Relaxed structures: Sc2InGaN4

In Sc2InGaN4, every In atom was replaced by Al or Y. Each began in the structure of Sc2InGaN4, and the atoms and the lattice relaxed within its symmetry.

Sc2InGaN4 (C2/m), relaxed in vdW-DF3-opt2 (Quantum ESPRESSO):
{"group": "C2/m", "cell": {"a": 10.318, "b": 3.195, "c": 5.551, "beta": 100.26}, "sites": [["Ga", "2d", 0, 0.5, 0.5], ["In", "2a", 0, 0, 0], ["N", "4i", 0.1228, 0, 0.3855], ["N", "4i", 0.13, 0.5, 0.8655], ["Sc", "4i", 0.2495, 0, 0.747]]}

Sc2InGaN4 (C2/m), relaxed in r2SCAN+SOC (our DFT code):
{"group": "C2/m", "cell": {"a": 10.329, "b": 3.187, "c": 5.538, "beta": 100.25}, "sites": [["Ga", "2d", 0, 0.5, 0.5], ["In", "2a", 0, 0, 0], ["N", "4i", 0.1217, 0, 0.3854], ["N", "4i", 0.1288, 0.5, 0.8645], ["Sc", "4i", 0.2489, 0, 0.7465]]}

Sc2InGaN4 (C2/m), relaxed in HSE06 (our DFT code):
{"group": "C2/m", "cell": {"a": 10.309, "b": 3.177, "c": 5.522, "beta": 100.23}, "sites": [["Ga", "2d", 0, 0.5, 0.5], ["In", "2a", 0, 0, 0], ["N", "4i", 0.1218, 0, 0.3852], ["N", "4i", 0.1288, 0.5, 0.8648], ["Sc", "4i", 0.2489, 0, 0.7466]]}

Sc2InGaN4 (C2/m), relaxed in HISS (our DFT code):
{"group": "C2/m", "cell": {"a": 10.269, "b": 3.16, "c": 5.494, "beta": 100.2}, "sites": [["Ga", "2d", 0, 0.5, 0.5], ["In", "2a", 0, 0, 0], ["N", "4i", 0.1212, 0, 0.3848], ["N", "4i", 0.1281, 0.5, 0.8648], ["Sc", "4i", 0.2489, 0, 0.7465]]}

Sc2AlGaN4 (C2/m), relaxed in vdW-DF3-opt2 (Quantum ESPRESSO):
{"group": "C2/m", "cell": {"a": 10.018, "b": 3.083, "c": 5.341, "beta": 100.35}, "sites": [["Al", "2a", 0, 0, 0], ["Ga", "2d", 0, 0.5, 0.5], ["N", "4i", 0.1169, 0.5, 0.8795], ["N", "4i", 0.1194, 0, 0.3652], ["Sc", "4i", 0.2474, 0, 0.7493]]}

Sc2AlGaN4 (C2/m), relaxed in HISS (our DFT code):
{"group": "C2/m", "cell": {"a": 9.969, "b": 3.054, "c": 5.292, "beta": 100.24}, "sites": [["Al", "2a", 0, 0, 0], ["Ga", "2d", 0, 0.5, 0.5], ["N", "4i", 0.1165, 0.5, 0.8778], ["N", "4i", 0.1184, 0, 0.3669], ["Sc", "4i", 0.2485, 0, 0.7498]]}

Sc2YGaN4 (C2/m), relaxed in r2SCAN (our DFT code):
{"group": "C2/m", "cell": {"a": 10.66, "b": 3.21, "c": 5.59, "beta": 98.76}, "sites": [["Ga", "2d", 0, 0.5, 0.5], ["N", "4i", 0.1223, 0, 0.3913], ["N", "4i", 0.1343, 0.5, 0.8728], ["Sc", "4i", 0.2482, 0, 0.7443], ["Y", "2a", 0, 0, 0]]}

Sc2YGaN4 (C2/m), relaxed in vdW-DF3-opt2 (Quantum ESPRESSO):
{"group": "C2/m", "cell": {"a": 10.661, "b": 3.212, "c": 5.574, "beta": 98.53}, "sites": [["Ga", "2d", 0, 0.5, 0.5], ["N", "4i", 0.1234, 0, 0.3905], ["N", "4i", 0.135, 0.5, 0.8756], ["Sc", "4i", 0.2492, 0, 0.7454], ["Y", "2a", 0, 0, 0]]}

Sc2YGaN4 (C2/m), relaxed in r2SCAN+SOC (our DFT code):
{"group": "C2/m", "cell": {"a": 10.66, "b": 3.21, "c": 5.59, "beta": 98.75}, "sites": [["Ga", "2d", 0, 0.5, 0.5], ["N", "4i", 0.1223, 0, 0.3913], ["N", "4i", 0.1343, 0.5, 0.8728], ["Sc", "4i", 0.2482, 0, 0.7443], ["Y", "2a", 0, 0, 0]]}

Sc2YGaN4 (C2/m), relaxed in HSE06 (our DFT code):
{"group": "C2/m", "cell": {"a": 10.63, "b": 3.203, "c": 5.575, "beta": 98.92}, "sites": [["Ga", "2d", 0, 0.5, 0.5], ["N", "4i", 0.1225, 0, 0.3909], ["N", "4i", 0.1338, 0.5, 0.8717], ["Sc", "4i", 0.2478, 0, 0.744], ["Y", "2a", 0, 0, 0]]}

Sc2YGaN4 (C2/m), relaxed in HISS (our DFT code):
{"group": "C2/m", "cell": {"a": 10.593, "b": 3.192, "c": 5.562, "beta": 99.04}, "sites": [["Ga", "2d", 0, 0.5, 0.5], ["N", "4i", 0.1219, 0, 0.3912], ["N", "4i", 0.1334, 0.5, 0.8701], ["Sc", "4i", 0.2475, 0, 0.7434], ["Y", "2a", 0, 0, 0]]}

Sc2YGaN4 (C2/m), held on the lattice of Sc2InGaN4, relaxed in r2SCAN (our DFT code):
{"group": "C2/m", "cell": {"a": 10.33, "b": 3.186, "c": 5.539, "beta": 100.24}, "sites": [["Ga", "2d", 0, 0.5, 0.5], ["N", "4i", 0.1234, 0, 0.3904], ["N", "4i", 0.1327, 0.5, 0.8672], ["Sc", "4i", 0.2484, 0, 0.7426], ["Y", "2a", 0, 0, 0]]}

Sc2YGaN4 (C2/m), held on the lattice of Sc2InGaN4, relaxed in PBEsol (our DFT code):
{"group": "C2/m", "cell": {"a": 10.267, "b": 3.178, "c": 5.522, "beta": 100.28}, "sites": [["Ga", "2d", 0, 0.5, 0.5], ["N", "4i", 0.1242, 0, 0.3899], ["N", "4i", 0.133, 0.5, 0.8687], ["Sc", "4i", 0.249, 0, 0.7431], ["Y", "2a", 0, 0, 0]]}

Sc2YGaN4 (C2/m), held on the lattice of Sc2InGaN4, relaxed in vdW-DF3-opt2 (Quantum ESPRESSO):
{"group": "C2/m", "cell": {"a": 10.318, "b": 3.194, "c": 5.551, "beta": 100.26}, "sites": [["Ga", "2d", 0, 0.5, 0.5], ["N", "4i", 0.1246, 0, 0.3895], ["N", "4i", 0.1332, 0.5, 0.8695], ["Sc", "4i", 0.2487, 0, 0.7431], ["Y", "2a", 0, 0, 0]]}

Sc2YGaN4 (C2/m), held on the lattice of Sc2InGaN4, relaxed in r2SCAN+SOC (our DFT code):
{"group": "C2/m", "cell": {"a": 10.329, "b": 3.187, "c": 5.538, "beta": 100.26}, "sites": [["Ga", "2d", 0, 0.5, 0.5], ["N", "4i", 0.1234, 0, 0.3904], ["N", "4i", 0.1327, 0.5, 0.8672], ["Sc", "4i", 0.2483, 0, 0.7426], ["Y", "2a", 0, 0, 0]]}

Sc2YGaN4 (C2/m), held on the lattice of Sc2InGaN4, relaxed in HSE06 (our DFT code):
{"group": "C2/m", "cell": {"a": 10.309, "b": 3.177, "c": 5.521, "beta": 100.24}, "sites": [["Ga", "2d", 0, 0.5, 0.5], ["N", "4i", 0.1235, 0, 0.39], ["N", "4i", 0.1325, 0.5, 0.867], ["Sc", "4i", 0.2482, 0, 0.7426], ["Y", "2a", 0, 0, 0]]}

Sc2YGaN4 (C2/m), held on the lattice of Sc2InGaN4, relaxed in HISS (our DFT code):
{"group": "C2/m", "cell": {"a": 10.269, "b": 3.16, "c": 5.494, "beta": 100.19}, "sites": [["Ga", "2d", 0, 0.5, 0.5], ["N", "4i", 0.1228, 0, 0.3904], ["N", "4i", 0.1323, 0.5, 0.8659], ["Sc", "4i", 0.2483, 0, 0.7424], ["Y", "2a", 0, 0, 0]]}
